Relaxed structures: Sc2TiRu3Si3

In Sc2TiRu3Si3, one Si atom in 9 (next to 3 Ru, 4 Sc and 2 Ti) was replaced by Ni, As or Sb. All runs used one cell of 27 atoms, in which the atoms and the lattice relaxed.

Sc2TiRu3Si3 (Cm), relaxed in r2SCAN:
{"group": "Cm", "cell": {"a": 6.808, "b": 11.7, "c": 3.365, "beta": 90.0}, "sites": [["Ru", "2a", 0.4522, 0.5, 0.4998], ["Ru", "4b", 0.3336, 0.1243, 0.4999], ["Sc", "4b", 0.0011, 0.2022, 0], ["Si", "2a", 0.2095, 0, 0.9999], ["Si", "4b", 0.2012, 0.3383, 0.5001], ["Ti", "2a", 0.111, 0.5, 0]]}

Sc2TiRu3Si3 (started in Cm), relaxed in PBEsol (doubtful: it relaxed to a cell whose proportions differ from the given one's by over 8%):
{"group": "Amm2", "cell": {"a": 3.349, "b": 11.627, "c": 6.765}, "sites": [["Ru", "2b", 0.5, 0, 0.9516], ["Ru", "4e", 0.5, 0.1247, 0.334], ["Sc", "4d", 0, 0.2023, 0.0009], ["Si", "2a", 0, 0, 0.209], ["Si", "4e", 0.5, 0.1621, 0.7016], ["Ti", "2a", 0, 0, 0.611]]}

Sc2TiRu3Si3 (Cm), relaxed in HSE06:
{"group": "Cm", "cell": {"a": 6.819, "b": 11.708, "c": 3.314, "beta": 90.0}, "sites": [["Ru", "2a", 0.4526, 0.5, 0.4999], ["Ru", "4b", 0.3328, 0.1243, 0.4999], ["Sc", "4b", 0.0015, 0.2018, 0], ["Si", "2a", 0.2098, 0, 0.9999], ["Si", "4b", 0.2006, 0.3388, 0.5001], ["Ti", "2a", 0.1123, 0.5, 0.0001]]}

Ni substituting for Si (next to 3 Ru, 4 Sc and 2 Ti) in Sc2TiRu3Si3 (Cm), 1 in 9, relaxed in r2SCAN:
27
Lattice="-3.2627 5.924 -3.4387 3.2627 5.9278 3.4454 3.2626 -0.0039 -6.884" pbc="T T T"
Si 1.633 3.968 -8.291
Ni 1.625 7.79 -8.248
Ti 0.109 5.97 -7.62
Ru 1.641 4.449 -5.752
Ru 1.628 7.441 -5.643
Si 0 5.917 -4.861
Si 3.267 5.942 -4.859
Si 1.652 1.9 -4.824
Si 1.64 9.941 -4.805
Sc -0.002 3.541 -3.485
Sc 3.332 3.511 -3.497
Sc -0.065 8.285 -3.418
Sc 3.256 8.302 -3.442
Ru -1.641 5.842 -3.127
Ru 1.641 5.911 -3.058
Ru 4.897 5.928 -3.09
Ru 1.641 1.484 -2.312
Ru 1.632 10.354 -2.327
Si 1.62 4.024 -1.404
Si 1.612 7.835 -1.377
Ti 3.252 5.926 -0.747
Ti -0.101 5.979 -0.721
Sc -0.07 9.451 -0.069
Sc 0.071 2.361 0.026
Ru 1.623 4.512 1.072
Ru 1.628 7.455 1.139
Si 3.261 5.935 1.993

Ni substituting for Si (next to 3 Ru, 4 Sc and 2 Ti) in Sc2TiRu3Si3 (Cm), 1 in 9, relaxed in PBEsol (doubtful: it relaxed to a cell whose proportions differ from the given one's by over 8%):
27
Lattice="-3.2398 5.8916 -3.4209 3.2399 5.8946 3.4261 3.2398 -0.003 -6.847" pbc="T T T"
Si 1.621 3.945 -8.246
Ni 1.615 7.756 -8.208
Ti 0.1 5.934 -7.579
Ru 1.628 4.416 -5.724
Ru 1.617 7.406 -5.623
Si 1.632 1.896 -4.8
Si 0 5.886 -4.834
Si 3.243 5.908 -4.834
Si 1.628 9.883 -4.785
Sc -0.002 3.524 -3.463
Sc 3.305 3.493 -3.479
Sc -0.06 8.243 -3.402
Sc 3.233 8.258 -3.428
Ru -1.629 5.815 -3.099
Ru 4.862 5.896 -3.068
Ru 1.629 5.88 -3.037
Ru 1.63 1.483 -2.303
Ru 1.621 10.29 -2.316
Si 1.61 3.995 -1.399
Si 1.608 7.796 -1.373
Ti -0.091 5.939 -0.721
Ti 3.229 5.891 -0.74
Sc -0.065 9.4 -0.067
Sc 0.067 2.351 0.026
Ru 1.613 4.476 1.066
Ru 1.616 7.417 1.127
Si 3.238 5.902 1.986

Ni substituting for Si (next to 3 Ru, 4 Sc and 2 Ti) in Sc2TiRu3Si3 (Cm), 1 in 9, relaxed in HSE06:
27
Lattice="-3.2361 5.9198 -3.4349 3.2361 5.9236 3.4416 3.2361 -0.0039 -6.8766" pbc="T T T"
Si 1.622 3.965 -8.282
Ni 1.613 7.785 -8.239
Ti 0.12 5.972 -7.615
Ru 1.626 4.449 -5.742
Ru 1.616 7.427 -5.633
Si -0.002 5.914 -4.856
Si 3.241 5.935 -4.851
Si 1.634 1.896 -4.815
Si 1.628 9.936 -4.799
Sc -0.001 3.543 -3.484
Sc 3.305 3.51 -3.493
Sc -0.066 8.279 -3.415
Sc 3.23 8.292 -3.442
Ru -1.628 5.833 -3.128
Ru 1.628 5.905 -3.057
Ru 4.856 5.922 -3.089
Ru 1.626 1.483 -2.305
Ru 1.621 10.349 -2.321
Si 1.603 4.023 -1.399
Si 1.604 7.826 -1.373
Ti 3.226 5.917 -0.759
Ti -0.113 5.982 -0.718
Sc -0.07 9.445 -0.073
Sc 0.071 2.354 0.026
Ru 1.609 4.518 1.072
Ru 1.616 7.448 1.143
Si 3.235 5.929 1.989

As substituting for Si (next to 3 Ru, 4 Sc and 2 Ti) in Sc2TiRu3Si3 (Cm), 1 in 9, relaxed in r2SCAN:
27
Lattice="-3.4395 5.8058 -3.3798 3.4395 5.8069 3.3816 3.4391 -0.001 -6.7609" pbc="T T T"
Si 1.72 3.929 -8.117
As 1.723 7.693 -8.122
Ti -0.019 5.795 -7.525
Sc 3.424 2.356 -6.763
Ru 1.715 4.368 -5.628
Ru 1.719 7.247 -5.597
Si 0 5.805 -4.805
Si 3.435 5.802 -4.8
Si 1.69 1.879 -4.739
Si 1.719 9.729 -4.745
Sc -0.002 3.461 -3.37
Sc 3.425 3.454 -3.376
Sc 0.017 8.162 -3.384
Sc 3.437 8.163 -3.39
Ru -1.718 5.786 -3.083
Ru 1.716 5.807 -3.063
Ru 5.156 5.806 -3.066
Ru 1.723 1.436 -2.251
Ru 1.721 10.175 -2.249
Si 1.722 3.917 -1.358
Si 1.749 7.685 -1.356
Ti 0.022 5.793 -0.76
Ti 3.439 5.794 -0.762
Sc 0.017 9.266 0.007
Ru 1.721 4.395 1.117
Ru 1.715 7.241 1.131
Si 3.441 5.812 1.959

As substituting for Si (next to 3 Ru, 4 Sc and 2 Ti) in Sc2TiRu3Si3 (Cm), 1 in 9, relaxed in PBEsol (doubtful: it relaxed to a cell whose proportions differ from the given one's by over 8%):
27
Lattice="-3.4226 5.7703 -3.3581 3.4226 5.7712 3.3597 3.4221 -0.0009 -6.7173" pbc="T T T"
Si 1.711 3.9 -8.068
As 1.715 7.648 -8.072
Ti -0.017 5.764 -7.479
Sc 3.409 2.345 -6.716
Ru 1.707 4.337 -5.592
Ru 1.714 7.204 -5.566
Si 0 5.771 -4.772
Si 3.419 5.764 -4.762
Si 1.678 1.874 -4.712
Si 1.711 9.665 -4.716
Sc 3.41 3.426 -3.353
Sc 0.015 8.115 -3.359
Sc 3.421 8.116 -3.369
Sc -0.002 3.438 -3.347
Ru -1.71 5.753 -3.06
Ru 1.706 5.773 -3.041
Ru 5.134 5.771 -3.042
Ru 1.713 1.431 -2.239
Ru 1.713 10.109 -2.235
Si 1.713 3.89 -1.352
Si 1.743 7.644 -1.351
Ti 0.019 5.761 -0.756
Ti 3.422 5.758 -0.757
Sc 0.016 9.204 0.006
Ru 1.712 4.36 1.111
Ru 1.705 7.199 1.121
Si 3.424 5.777 1.95

As substituting for Si (next to 3 Ru, 4 Sc and 2 Ti) in Sc2TiRu3Si3 (Cm), 1 in 9, relaxed in HSE06:
27
Lattice="-3.3907 5.8062 -3.3856 3.3906 5.8071 3.3872 3.391 -0.001 -6.7732" pbc="T T T"
Si 1.694 3.932 -8.123
As 1.697 7.693 -8.131
Ti -0.012 5.801 -7.553
Sc 3.375 2.348 -6.779
Ru 1.693 4.368 -5.632
Ru 1.695 7.248 -5.61
Si 0.001 5.804 -4.822
Si 3.388 5.801 -4.817
Si 1.667 1.871 -4.737
Si 1.697 9.736 -4.745
Sc -0.002 3.466 -3.381
Sc 3.375 3.462 -3.384
Sc 0.018 8.157 -3.394
Sc 3.389 8.156 -3.397
Ru -1.69 5.792 -3.083
Ru 1.694 5.808 -3.076
Ru 5.084 5.805 -3.075
Ru 1.699 1.437 -2.244
Ru 1.698 10.175 -2.244
Si 1.695 3.925 -1.352
Si 1.721 7.677 -1.35
Ti 0.012 5.799 -0.777
Ti 3.39 5.796 -0.782
Sc 0.017 9.272 0.003
Ru 1.696 4.386 1.131
Ru 1.692 7.241 1.143
Si 3.393 5.81 1.955

Sb substituting for Si (next to 3 Ru, 4 Sc and 2 Ti) in Sc2TiRu3Si3 (Cm), 1 in 9, relaxed in r2SCAN:
27
Lattice="-3.4545 5.8454 -3.403 3.4537 5.8492 3.4103 3.4544 -0.0045 -6.8135" pbc="T T T"
Si 1.73 3.98 -8.176
Sb 1.723 7.743 -8.183
Ti -0.08 5.765 -7.532
Ru 1.743 4.405 -5.659
Ru 1.719 7.3 -5.571
Si 1.719 1.888 -4.778
Si 0.004 5.819 -4.827
Si 3.451 5.867 -4.816
Si 1.722 9.79 -4.793
Sc 0.06 8.22 -3.468
Sc 0.001 3.465 -3.393
Sc 3.394 3.539 -3.369
Sc 3.455 8.236 -3.401
Ru -1.73 5.782 -3.149
Ru 1.724 5.837 -3.07
Ru 5.184 5.85 -3.096
Ru 1.742 1.43 -2.278
Ru 1.724 10.249 -2.281
Si 1.732 3.93 -1.358
Si 1.74 7.74 -1.363
Ti 3.453 5.838 -0.777
Ti 0.081 5.77 -0.725
Sc -0.063 2.372 -0.077
Sc 0.059 9.383 0.049
Ru 1.711 4.47 1.101
Ru 1.719 7.305 1.146
Si 3.453 5.853 1.952

Sb substituting for Si (next to 3 Ru, 4 Sc and 2 Ti) in Sc2TiRu3Si3 (Cm), 1 in 9, relaxed in PBEsol (doubtful: it relaxed to a cell whose proportions differ from the given one's by over 8%):
27
Lattice="-3.4337 5.8101 -3.382 3.4333 5.8135 3.3882 3.4335 -0.0037 -6.7702" pbc="T T T"
Si 1.72 3.95 -8.127
Sb 1.713 7.7 -8.134
Ti -0.077 5.736 -7.489
Ru 1.732 4.372 -5.624
Ru 1.713 7.259 -5.539
Si 1.708 1.883 -4.751
Si 0.004 5.785 -4.796
Si 3.431 5.829 -4.774
Si 1.711 9.727 -4.765
Sc 0 3.442 -3.372
Sc 0.056 8.174 -3.445
Sc 3.435 8.187 -3.379
Sc 3.376 3.513 -3.346
Ru -1.721 5.747 -3.126
Ru 5.165 5.815 -3.072
Ru 1.704 5.802 -3.048
Ru 1.732 1.427 -2.265
Ru 1.716 10.181 -2.268
Si 1.721 3.904 -1.353
Si 1.73 7.698 -1.359
Ti 3.432 5.803 -0.774
Ti 0.076 5.74 -0.719
Sc -0.06 2.36 -0.074
Sc 0.057 9.322 0.046
Ru 1.701 4.438 1.092
Ru 1.706 7.263 1.135
Si 3.433 5.818 1.939

Sb substituting for Si (next to 3 Ru, 4 Sc and 2 Ti) in Sc2TiRu3Si3 (Cm), 1 in 9, relaxed in HSE06:
27
Lattice="-3.4041 5.8474 -3.4065 3.4031 5.8517 3.4149 3.4044 -0.0052 -6.8222" pbc="T T T"
Si 1.704 3.974 -8.182
Sb 1.696 7.75 -8.187
Ti -0.063 5.763 -7.56
Ru 1.715 4.405 -5.664
Ru 1.7 7.306 -5.582
Si 1.698 1.88 -4.775
Si 0.005 5.825 -4.844
Si 3.401 5.862 -4.829
Si 1.698 9.8 -4.787
Sc 0.056 8.22 -3.478
Sc 0 3.471 -3.406
Sc 3.345 3.549 -3.37
Sc 3.404 8.226 -3.404
Ru -1.694 5.793 -3.141
Ru 1.694 5.839 -3.082
Ru 5.108 5.851 -3.1
Ru 1.716 1.434 -2.269
Ru 1.704 10.254 -2.273
Si 1.703 3.941 -1.354
Si 1.708 7.734 -1.356
Ti 3.403 5.841 -0.786
Ti 0.062 5.768 -0.739
Sc -0.059 2.366 -0.082
Sc 0.056 9.397 0.047
Ru 1.686 4.467 1.112
Ru 1.691 7.306 1.156
Si 3.405 5.853 1.952
